Orthorhombic MoWTiHf2N5 from first principles

MoWTiHf2N5 was built from Cr2TiHf2N5 (Imm2; itself made from HfN by substitution) by replacing 50% of the Cr by W in an ordered pattern, then replacing Cr by Mo.

Method
PBEsol: plane-wave DFT (VASP), gave the structure
MACE-MPA-0: machine-learned potential, relaxed for itself

Computing times, on virtual CPUs of a shared Intel Xeon server
Method | k-points | One run
PBEsol (VASP) | 11×11×11 | 2.7 min on 8 CPUs
r2SCAN (VASP) | 11×11×11 | 3.4 min on 8 CPUs
MACE-MPA-0 | n/a | under 1 s on 1 CPU
One run is the wall time to compute the 10-atom cell from scratch, at fixed geometry with those k-points, plus any analysis of its bands, orbitals and charges, which differs between methods.

A machine-learned potential finds that this structure, once disturbed, distorts and gains at least 33 meV per atom. The density of states is a broadened average over interpolated bands, and can be 20% or more from the value at the Fermi level itself.

Structure
{"space_group": "Imm2 (No. 44)", "abc_angstrom": [3.084, 4.324, 15.64], "angles": [90, 90, 90], "sites": [["N", "2b", 0.5, 0, 0.2895], ["N", "2b", 0.5, 0, 0.0965], ["N", "2b", 0, 0.5, 0.4042], ["N", "2b", 0, 0.5, 0.2078], ["N", "2b", 0, 0.5, 0.0022], ["Ti", "2a", 0, 0, 0.6096], ["W", "2a", 0, 0, 0.8075], ["Mo", "2a", 0, 0, 0.1871], ["Hf", "2a", 0, 0, 0.0026], ["Hf", "2a", 0, 0, 0.3929]]}

Properties
Method | Formation energy (eV/atom) | Volume per atom (Å³) | Density of states at E_F (states/eV per atom)
PBEsol | −1.267 | 10.43 | 0.36
MACE-MPA-0 | −1.144 | 10.93 | n/a

It has no band gap in PBEsol.

Stability
At 0 K, MACE-MPA-0 finds it unstable, with imaginary vibration at the zone centre (down to 117i cm⁻¹).